Relaxed structures: RhNiAl2

Films of RhNiAl2 with (110) faces were cut to different thicknesses. Each has the bulk's composition, and bare surfaces. The in-plane lattice was held at the bulk's, and all atoms relaxed.

RhNiAl2 (P4/mmm), relaxed in r2SCAN (VASP):
{"group": "P4/mmm", "cell": {"a": 2.934, "c": 5.812}, "sites": [["Al", "2h", 0.5, 0.5, 0.2392], ["Ni", "1a", 0, 0, 0], ["Rh", "1b", 0, 0, 0.5]]}

The (110) surface of RhNiAl2 (P4/mmm), 4.1 Å film, relaxed in r2SCAN (VASP):
8
Lattice="5.8141 0 0 0 4.1486 0 0 0 15.0715" pbc="T T F"
Al 1.437 0 6.466
Al 4.377 0 6.466
Rh 2.907 2.074 6.518
Ni 0 2.074 6.625
Ni 0 0 8.446
Rh 2.907 0 8.553
Al 1.437 2.074 8.605
Al 4.377 2.074 8.605

The (110) surface of RhNiAl2 (P4/mmm), 4.1 Å film, relaxed in PBEsol (VASP):
8
Lattice="5.8159 0 0 0 4.1422 0 0 0 15.0715" pbc="T T F"
Al 1.44 0 6.446
Al 4.376 0 6.446
Rh 2.908 2.071 6.532
Ni 0 2.071 6.643
Ni 0 0 8.429
Rh 2.908 0 8.54
Al 1.44 2.071 8.626
Al 4.376 2.071 8.626

The (110) surface of RhNiAl2 (P4/mmm), 6.2 Å film, relaxed in r2SCAN (VASP):
12
Lattice="5.8141 0 0 0 4.1486 0 0 0 17.1429" pbc="T T F"
Al 1.41 0 6.424
Al 4.404 0 6.424
Rh 2.907 2.074 6.543
Ni 0 2.074 6.657
Ni 0 0 8.571
Rh 2.907 0 8.571
Al 1.441 2.074 8.571
Al 4.373 2.074 8.571
Ni 0 2.074 10.486
Rh 2.907 2.074 10.6
Al 1.41 0 10.719
Al 4.404 0 10.719

The (110) surface of RhNiAl2 (P4/mmm), 8.3 Å film, relaxed in r2SCAN (VASP):
16
Lattice="5.8141 0 0 0 4.1486 0 0 0 19.2144" pbc="T T F"
Al 1.408 0 6.429
Al 4.406 0 6.429
Rh 2.907 2.074 6.55
Ni 0 2.074 6.621
Ni 0 0 8.619
Rh 2.907 0 8.6
Al 1.415 2.074 8.55
Al 4.4 2.074 8.55
Ni 0 2.074 10.596
Rh 2.907 2.074 10.614
Al 1.415 0 10.664
Al 4.4 0 10.664
Ni 0 0 12.593
Rh 2.907 0 12.665
Al 1.408 2.074 12.786
Al 4.406 2.074 12.786
